Trigonal InB3P3Sb from first principles

InB3P3Sb was derived from InAl3P3Sb (R3m; itself made from AlP by substitution) by replacing Al by B.

We optimised the atoms and lattice with plane-wave r2SCAN, keeping the symmetry. For comparison we relaxed it with PBEsol, the machine-learned potential PET-OMAD-S and the hybrid HISS.

Computing times, on virtual CPUs of a shared AMD EPYC server
Method | k-points | One run
r2SCAN | 12×12×12 | 2.7 min on 1 CPU
PBEsol | 12×12×12 | 1.7 min on 1 CPU
r2SCAN+D4+SOC | 12×12×12 | 3.1 min on 2 CPUs
HSE06 | 11×11×11 | 59 s on 16 CPUs
HISS | 11×11×11 | 56 s on 16 CPUs
PET-OMAD-S | n/a | under 1 s on 1 CPU
One run is the wall time to compute the 8-atom cell from scratch, at fixed geometry with those k-points, plus any analysis of its bands, orbitals and charges, which differs between methods.

The formation energy's elemental references include orthorhombic P. The hardness isn't simulated, but is estimated as 0.151 times the shear modulus, by Teter's empirical rule. In tests on known covalent crystals, that was typically within 20% of the measured hardness, and at times 50% off. It leaves out the hardening of real samples by alloying, dopants and other defects. HISS is a doubly range-separated hybrid on PBE, with exact exchange only at middle range. The density of states is a broadened average over interpolated bands, and can be 20% or more from the value at the Fermi level itself.

The crystal is trigonal (R3m). Its primitive cell in extended XYZ format, in Å:
8
Lattice="1.7742 3.073 0 -1.7742 3.073 0 0 -2.0487 12.0323" pbc="T T T"
B 0 0 0.231
B 0 4.097 2.795
B 0 0 9.151
P 0 0 2.173
P 0 4.097 4.745
P 0 2.049 8.561
In 0 2.049 6.023
Sb 0 0 11.442

Property | r2SCAN | PBEsol | PET-OMAD-S | HISS
Formation energy (eV/atom) | 0.100 | 0.147 | 0.128 | n/a
Volume per atom (Å³) | 16.40 | 16.04 | 16.00 | 16.07
Bulk modulus (GPa) | n/a | 101 | 104 | n/a
Vickers hardness estimate (GPa) | n/a | 7.5 | 8.6 | n/a
Density of states at E_F (states/eV per atom) | 0.11 | 0.18 | n/a | n/a
Shear modulus (GPa) | n/a | 50 | 57 | n/a
Debye temperature from elasticity (K) | n/a | 429 | 459 | n/a
Highest phonon at Γ (cm⁻¹) | 750 | 738 | 747 | n/a

It has no band gap in r2SCAN.

At 0 K, r2SCAN finds no imaginary vibration at the zone centre. In r2SCAN it is unstable against its elements.